Relaxed structures: WMo3O12

Biaxial strain was applied to WMo3O12 in the (001) plane. Positive strain is tensile. Indices refer to the conventional cell of the ordered crystal (Pm). The atoms and the rest of the lattice relaxed, so that the only stress is the imposed one.

WMo3O12 (Pm), -1% biaxial strain in the (001) plane, relaxed in rev-vdW-DF2 (VASP):
{"group": "Pm", "cell": {"a": 3.83, "b": 3.684, "c": 14.412, "beta": 90.15}, "sites": [["Mo", "1a", 0.56, 0, 0.397], ["Mo", "1b", 0.0567, 0.5, 0.1046], ["Mo", "1b", 0.4411, 0.5, 0.6036], ["O", "1a", 0.0183, 0, 0.4148], ["O", "1a", 0.4796, 0, 0.9142], ["O", "1a", 0.5056, 0, 0.5652], ["O", "1a", 0.5284, 0, 0.2803], ["O", "1a", 0.9715, 0, 0.7776], ["O", "1a", 0.9928, 0, 0.0657], ["O", "1b", 0.0282, 0.5, 0.2209], ["O", "1b", 0.4712, 0.5, 0.7199], ["O", "1b", 0.4951, 0.5, 0.4341], ["O", "1b", 0.515, 0.5, 0.0863], ["O", "1b", 0.9825, 0.5, 0.585], ["O", "1b", 0.9997, 0.5, 0.9346], ["W", "1a", 0.9544, 0, 0.8962]]}

WMo3O12 (Pm), +1% biaxial strain in the (001) plane, relaxed in rev-vdW-DF2 (VASP):
{"group": "Pm", "cell": {"a": 3.908, "b": 3.759, "c": 13.947, "beta": 90.1}, "sites": [["Mo", "1a", 0.5711, 0, 0.3981], ["Mo", "1b", 0.0685, 0.5, 0.1036], ["Mo", "1b", 0.4298, 0.5, 0.6026], ["O", "1a", 0.0001, 0, 0.0662], ["O", "1a", 0.0188, 0, 0.4135], ["O", "1a", 0.4785, 0, 0.9133], ["O", "1a", 0.4984, 0, 0.5658], ["O", "1a", 0.5286, 0, 0.2777], ["O", "1a", 0.9698, 0, 0.7748], ["O", "1b", 0.0292, 0.5, 0.2236], ["O", "1b", 0.4704, 0.5, 0.7227], ["O", "1b", 0.5024, 0.5, 0.4336], ["O", "1b", 0.5162, 0.5, 0.0875], ["O", "1b", 0.9819, 0.5, 0.5864], ["O", "1b", 0.9955, 0.5, 0.9335], ["W", "1a", 0.9409, 0, 0.8972]]}

WMo3O12 (Pm), +2% biaxial strain in the (001) plane, relaxed in rev-vdW-DF2 (VASP):
{"group": "Pm", "cell": {"a": 3.946, "b": 3.796, "c": 13.761, "beta": 90.06}, "sites": [["Mo", "1a", 0.5763, 0, 0.3987], ["Mo", "1b", 0.0742, 0.5, 0.103], ["Mo", "1b", 0.4239, 0.5, 0.602], ["O", "1a", 0.0043, 0, 0.0663], ["O", "1a", 0.0187, 0, 0.413], ["O", "1a", 0.4788, 0, 0.913], ["O", "1a", 0.4939, 0, 0.5658], ["O", "1a", 0.5285, 0, 0.2768], ["O", "1a", 0.9701, 0, 0.7738], ["O", "1b", 0.0292, 0.5, 0.2245], ["O", "1b", 0.4698, 0.5, 0.7235], ["O", "1b", 0.5065, 0.5, 0.4335], ["O", "1b", 0.5165, 0.5, 0.088], ["O", "1b", 0.9815, 0.5, 0.5868], ["O", "1b", 0.9926, 0.5, 0.9332], ["W", "1a", 0.935, 0, 0.8979]]}

WMo3O12 (Pm), +2% biaxial strain in the (001) plane, other dimensions held, relaxed in rev-vdW-DF2 (VASP):
{"group": "Pm", "cell": {"a": 3.946, "b": 3.796, "c": 14.167, "beta": 90.11}, "sites": [["Mo", "1a", 0.5749, 0, 0.401], ["Mo", "1b", 0.0729, 0.5, 0.1006], ["Mo", "1b", 0.4255, 0.5, 0.5998], ["O", "1a", 0.0038, 0, 0.0647], ["O", "1a", 0.0177, 0, 0.4149], ["O", "1a", 0.4796, 0, 0.9148], ["O", "1a", 0.4946, 0, 0.5644], ["O", "1a", 0.5279, 0, 0.2826], ["O", "1a", 0.9703, 0, 0.7796], ["O", "1b", 0.0287, 0.5, 0.2186], ["O", "1b", 0.4707, 0.5, 0.7179], ["O", "1b", 0.5059, 0.5, 0.4352], ["O", "1b", 0.5156, 0.5, 0.0861], ["O", "1b", 0.9826, 0.5, 0.585], ["O", "1b", 0.993, 0.5, 0.9347], ["W", "1a", 0.9363, 0, 0.9001]]}
